Relaxed structures: CdZn2SSe2

In CdZn2SSe2, every Cd atom was replaced by Mg or Hg. Each began in the structure of CdZn2SSe2, and the atoms and the lattice relaxed within its symmetry.

CdZn2SSe2 (Cm), relaxed in r2SCAN:
{"group": "Cm", "cell": {"a": 13.437, "b": 4.021, "c": 5.743, "beta": 114.97}, "sites": [["Cd", "2a", 0.1611, 0.5, 0.6498], ["S", "2a", 0.4904, 0, 0.2247], ["Se", "2a", 0.1663, 0, 0.9495], ["Se", "2a", 0.344, 0.5, 0.5816], ["Zn", "2a", 0.3415, 0, 0.3333], ["Zn", "2a", 0.4966, 0.5, 0.0112]]}

CdZn2SSe2 (Cm), relaxed in r2SCAN+D3(BJ)-ATM:
{"group": "Cm", "cell": {"a": 13.385, "b": 4.003, "c": 5.721, "beta": 114.97}, "sites": [["Cd", "2a", 0.1611, 0.5, 0.6493], ["S", "2a", 0.4903, 0, 0.2245], ["Se", "2a", 0.1663, 0, 0.9496], ["Se", "2a", 0.3441, 0.5, 0.5818], ["Zn", "2a", 0.3415, 0, 0.3334], ["Zn", "2a", 0.4967, 0.5, 0.0114]]}

MgZn2SSe2 (Cm), relaxed in r2SCAN+D3(BJ)-ATM:
{"group": "Cm", "cell": {"a": 13.246, "b": 3.977, "c": 5.645, "beta": 115.03}, "sites": [["Mg", "2a", 0.1604, 0.5, 0.6519], ["S", "2a", 0.495, 0, 0.2355], ["Se", "2a", 0.1663, 0, 0.9345], ["Se", "2a", 0.3395, 0.5, 0.5835], ["Zn", "2a", 0.3407, 0, 0.3325], ["Zn", "2a", 0.4981, 0.5, 0.0121]]}

HgZn2SSe2 (Cm), relaxed in PBEsol:
{"group": "Cm", "cell": {"a": 13.364, "b": 4.002, "c": 5.727, "beta": 115.08}, "sites": [["Hg", "2a", 0.1611, 0.5, 0.6475], ["S", "2a", 0.4895, 0, 0.2224], ["Se", "2a", 0.1662, 0, 0.952], ["Se", "2a", 0.3449, 0.5, 0.5813], ["Zn", "2a", 0.3417, 0, 0.334], ["Zn", "2a", 0.4966, 0.5, 0.0128]]}

HgZn2SSe2 (Cm), relaxed in r2SCAN+D3(BJ)-ATM:
{"group": "Cm", "cell": {"a": 13.403, "b": 4.007, "c": 5.746, "beta": 115.03}, "sites": [["Hg", "2a", 0.1612, 0.5, 0.6468], ["S", "2a", 0.4889, 0, 0.2215], ["Se", "2a", 0.1662, 0, 0.9535], ["Se", "2a", 0.3456, 0.5, 0.5817], ["Zn", "2a", 0.3415, 0, 0.3339], ["Zn", "2a", 0.4966, 0.5, 0.0125]]}

MgZn2SSe2 (Cm), held on the lattice of CdZn2SSe2, relaxed in r2SCAN:
{"group": "Cm", "cell": {"a": 13.437, "b": 4.021, "c": 5.743, "beta": 114.97}, "sites": [["Mg", "2a", 0.1603, 0.5, 0.6523], ["S", "2a", 0.4949, 0, 0.236], ["Se", "2a", 0.1664, 0, 0.9353], ["Se", "2a", 0.3397, 0.5, 0.5835], ["Zn", "2a", 0.3407, 0, 0.3321], ["Zn", "2a", 0.4979, 0.5, 0.0108]]}

MgZn2SSe2 (Cm), held on the lattice of CdZn2SSe2, relaxed in PBEsol:
{"group": "Cm", "cell": {"a": 13.345, "b": 3.994, "c": 5.704, "beta": 115.02}, "sites": [["Mg", "2a", 0.16, 0.5, 0.6514], ["S", "2a", 0.4941, 0, 0.2335], ["Se", "2a", 0.1665, 0, 0.9378], ["Se", "2a", 0.3404, 0.5, 0.5833], ["Zn", "2a", 0.3412, 0, 0.3326], ["Zn", "2a", 0.4978, 0.5, 0.0114]]}

MgZn2SSe2 (Cm), held on the lattice of CdZn2SSe2, relaxed in r2SCAN+D3(BJ)-ATM:
{"group": "Cm", "cell": {"a": 13.385, "b": 4.003, "c": 5.721, "beta": 114.97}, "sites": [["Mg", "2a", 0.1603, 0.5, 0.652], ["S", "2a", 0.495, 0, 0.236], ["Se", "2a", 0.1664, 0, 0.9352], ["Se", "2a", 0.3397, 0.5, 0.5837], ["Zn", "2a", 0.3407, 0, 0.3321], ["Zn", "2a", 0.498, 0.5, 0.011]]}
